Relaxed structures: Mg5NiIn

Biaxial strain was applied to Mg5NiIn in the (001) plane. Positive strain is tensile. Indices refer to the conventional cell of the ordered crystal (P4/mmm). The atoms and the rest of the lattice relaxed, so that the only stress is the imposed one.

Mg5NiIn (P4/mmm), unstable to distortion according to a learned potential, relaxed in N12 (VASP):
{"group": "P4/mmm", "cell": {"a": 4.419, "c": 7.148}, "sites": [["In", "1c", 0.5, 0.5, 0], ["Mg", "1a", 0, 0, 0], ["Mg", "4i", 0, 0.5, 0.3015], ["Ni", "1b", 0, 0, 0.5]]}

Mg5NiIn (P4/mmm), unstable to distortion according to a learned potential, relaxed in TPSS (VASP):
{"group": "P4/mmm", "cell": {"a": 4.469, "c": 7.197}, "sites": [["In", "1c", 0.5, 0.5, 0], ["Mg", "1a", 0, 0, 0], ["Mg", "4i", 0, 0.5, 0.3015], ["Ni", "1b", 0, 0, 0.5]]}

Mg5NiIn (P4/mmm), -1.5% biaxial strain in the (001) plane, relaxed in r2SCAN (VASP):
{"group": "P4/mmm", "cell": {"a": 4.405, "c": 7.252}, "sites": [["In", "1c", 0.5, 0.5, 0], ["Mg", "1a", 0, 0, 0], ["Mg", "4i", 0, 0.5, 0.3025], ["Ni", "1b", 0, 0, 0.5]]}

Mg5NiIn (P4/mmm), -1.5% biaxial strain in the (001) plane, relaxed in PBEsol (VASP):
{"group": "P4/mmm", "cell": {"a": 4.38, "c": 7.328}, "sites": [["In", "1c", 0.5, 0.5, 0], ["Mg", "1a", 0, 0, 0], ["Mg", "4i", 0, 0.5, 0.3039], ["Ni", "1b", 0, 0, 0.5]]}

Mg5NiIn (P4/mmm), -0.75% biaxial strain in the (001) plane, relaxed in r2SCAN (VASP):
{"group": "P4/mmm", "cell": {"a": 4.439, "c": 7.164}, "sites": [["In", "1c", 0.5, 0.5, 0], ["Mg", "1a", 0, 0, 0], ["Mg", "4i", 0, 0.5, 0.301], ["Ni", "1b", 0, 0, 0.5]]}

Mg5NiIn (P4/mmm), -0.75% biaxial strain in the (001) plane, relaxed in PBEsol (VASP):
{"group": "P4/mmm", "cell": {"a": 4.414, "c": 7.228}, "sites": [["In", "1c", 0.5, 0.5, 0], ["Mg", "1a", 0, 0, 0], ["Mg", "4i", 0, 0.5, 0.3025], ["Ni", "1b", 0, 0, 0.5]]}

Mg5NiIn (P4/mmm), -0.75% biaxial strain in the (001) plane, relaxed in N12 (VASP):
{"group": "P4/mmm", "cell": {"a": 4.386, "c": 7.227}, "sites": [["In", "1c", 0.5, 0.5, 0], ["Mg", "1a", 0, 0, 0], ["Mg", "4i", 0, 0.5, 0.3028], ["Ni", "1b", 0, 0, 0.5]]}

Mg5NiIn (P4/mmm), +0.75% biaxial strain in the (001) plane, relaxed in r2SCAN (VASP):
{"group": "P4/mmm", "cell": {"a": 4.506, "c": 7.034}, "sites": [["In", "1c", 0.5, 0.5, 0], ["Mg", "1a", 0, 0, 0], ["Mg", "4i", 0, 0.5, 0.2988], ["Ni", "1b", 0, 0, 0.5]]}

Mg5NiIn (P4/mmm), +0.75% biaxial strain in the (001) plane, relaxed in PBEsol (VASP):
{"group": "P4/mmm", "cell": {"a": 4.48, "c": 7.075}, "sites": [["In", "1c", 0.5, 0.5, 0], ["Mg", "1a", 0, 0, 0], ["Mg", "4i", 0, 0.5, 0.3], ["Ni", "1b", 0, 0, 0.5]]}

Mg5NiIn (P4/mmm), +0.75% biaxial strain in the (001) plane, relaxed in N12 (VASP):
{"group": "P4/mmm", "cell": {"a": 4.453, "c": 7.084}, "sites": [["In", "1c", 0.5, 0.5, 0], ["Mg", "1a", 0, 0, 0], ["Mg", "4i", 0, 0.5, 0.3005], ["Ni", "1b", 0, 0, 0.5]]}

Mg5NiIn (P4/mmm), +1.5% biaxial strain in the (001) plane, relaxed in r2SCAN (VASP):
{"group": "P4/mmm", "cell": {"a": 4.54, "c": 6.983}, "sites": [["In", "1c", 0.5, 0.5, 0], ["Mg", "1a", 0, 0, 0], ["Mg", "4i", 0, 0.5, 0.2979], ["Ni", "1b", 0, 0, 0.5]]}

Mg5NiIn (P4/mmm), +1.5% biaxial strain in the (001) plane, relaxed in PBEsol (VASP):
{"group": "P4/mmm", "cell": {"a": 4.514, "c": 7.019}, "sites": [["In", "1c", 0.5, 0.5, 0], ["Mg", "1a", 0, 0, 0], ["Mg", "4i", 0, 0.5, 0.2991], ["Ni", "1b", 0, 0, 0.5]]}

Mg5NiIn (P4/mmm), +1.5% biaxial strain in the (001) plane, relaxed in N12 (VASP):
{"group": "P4/mmm", "cell": {"a": 4.486, "c": 7.028}, "sites": [["In", "1c", 0.5, 0.5, 0], ["Mg", "1a", 0, 0, 0], ["Mg", "4i", 0, 0.5, 0.2996], ["Ni", "1b", 0, 0, 0.5]]}

Mg5NiIn (P4/mmm), +1.5% biaxial strain in the (001) plane, relaxed in TPSS (VASP):
{"group": "P4/mmm", "cell": {"a": 4.535, "c": 7.068}, "sites": [["In", "1c", 0.5, 0.5, 0], ["Mg", "1a", 0, 0, 0], ["Mg", "4i", 0, 0.5, 0.2993], ["Ni", "1b", 0, 0, 0.5]]}

Mg5NiIn (P4/mmm), +1.5% biaxial strain in the (001) plane, other dimensions held, relaxed in r2SCAN (VASP):
{"group": "P4/mmm", "cell": {"a": 4.54, "c": 7.091}, "sites": [["In", "1c", 0.5, 0.5, 0], ["Mg", "1a", 0, 0, 0], ["Mg", "4i", 0, 0.5, 0.2992], ["Ni", "1b", 0, 0, 0.5]]}

Mg5NiIn (P4/mmm), +1.5% biaxial strain in the (001) plane, other dimensions held, relaxed in PBEsol (VASP):
{"group": "P4/mmm", "cell": {"a": 4.514, "c": 7.144}, "sites": [["In", "1c", 0.5, 0.5, 0], ["Mg", "1a", 0, 0, 0], ["Mg", "4i", 0, 0.5, 0.3006], ["Ni", "1b", 0, 0, 0.5]]}

Mg5NiIn (P4/mmm), +1.5% biaxial strain in the (001) plane, other dimensions held, relaxed in N12 (VASP):
{"group": "P4/mmm", "cell": {"a": 4.486, "c": 7.143}, "sites": [["In", "1c", 0.5, 0.5, 0], ["Mg", "1a", 0, 0, 0], ["Mg", "4i", 0, 0.5, 0.3009], ["Ni", "1b", 0, 0, 0.5]]}
